Relaxed structures: In3GaN4

Biaxial strain was applied to In3GaN4 in the (001) plane. Positive strain is tensile. Indices refer to the conventional cell of the ordered crystal (Cm). On the hexagonal axes of the simpler crystal in which Ga and In aren't told apart, (001) is of the type {10-11}. The atoms and the rest of the lattice relaxed, so that the only stress is the imposed one.

In3GaN4 (Cm), -2.4% biaxial strain in the (001) plane, relaxed in PBE:
{"group": "Cm", "cell": {"a": 12.513, "b": 3.401, "c": 6.11, "beta": 116.67}, "sites": [["Ga", "2a", 0.0003, 0, 0.3391], ["In", "2a", 0.2437, 0.5, 0.4059], ["In", "2a", 0.2551, 0, 0.9158], ["In", "2a", 0.4988, 0, 0.8289], ["N", "2a", 0.1766, 0, 0.519], ["N", "2a", 0.1889, 0.5, 0.0227], ["N", "2a", 0.4377, 0.5, 0.5845], ["N", "2a", 0.45, 0, 0.1352]]}

In3GaN4 (Cm), -1.2% biaxial strain in the (001) plane, relaxed in PBE:
{"group": "Cm", "cell": {"a": 12.667, "b": 3.443, "c": 6.081, "beta": 117.3}, "sites": [["Ga", "2a", 0.0005, 0, 0.3388], ["In", "2a", 0.2439, 0.5, 0.4085], ["In", "2a", 0.2549, 0, 0.9185], ["In", "2a", 0.499, 0, 0.8287], ["N", "2a", 0.1766, 0, 0.5167], ["N", "2a", 0.1888, 0.5, 0.0209], ["N", "2a", 0.4378, 0.5, 0.5843], ["N", "2a", 0.4496, 0, 0.1346]]}

In3GaN4 (Cm), +1.2% biaxial strain in the (001) plane, relaxed in PBE:
{"group": "Cm", "cell": {"a": 12.809, "b": 3.526, "c": 6.023, "beta": 117.16}, "sites": [["Ga", "2a", 0.4992, 0.5, 0.337], ["In", "2a", 0.0006, 0.5, 0.8297], ["In", "2a", 0.2454, 0.5, 0.4144], ["In", "2a", 0.2556, 0, 0.9244], ["N", "2a", 0.0513, 0.5, 0.2363], ["N", "2a", 0.062, 0, 0.7087], ["N", "2a", 0.3114, 0, 0.6396], ["N", "2a", 0.3235, 0.5, 0.1589]]}

In3GaN4 (Cm), +2.4% biaxial strain in the (001) plane, relaxed in PBE:
{"group": "Cm", "cell": {"a": 12.753, "b": 3.568, "c": 5.995, "beta": 116.0}, "sites": [["Ga", "2a", 0.001, 0, 0.6633], ["In", "2a", 0.2447, 0.5, 0.0739], ["In", "2a", 0.2545, 0, 0.5831], ["In", "2a", 0.4996, 0, 0.1708], ["N", "2a", 0.1764, 0, 0.8434], ["N", "2a", 0.1885, 0.5, 0.3624], ["N", "2a", 0.4381, 0.5, 0.2911], ["N", "2a", 0.4483, 0, 0.7631]]}

In3GaN4 (Cm), +2.4% biaxial strain in the (001) plane, other dimensions held, relaxed in PBE:
{"group": "Cm", "cell": {"a": 12.963, "b": 3.568, "c": 6.084, "beta": 117.11}, "sites": [["Ga", "2a", 0.001, 0, 0.6629], ["In", "2a", 0.2445, 0.5, 0.0761], ["In", "2a", 0.2541, 0, 0.585], ["In", "2a", 0.4997, 0, 0.1707], ["N", "2a", 0.1766, 0, 0.8416], ["N", "2a", 0.1886, 0.5, 0.3603], ["N", "2a", 0.4382, 0.5, 0.2911], ["N", "2a", 0.4482, 0, 0.7633]]}
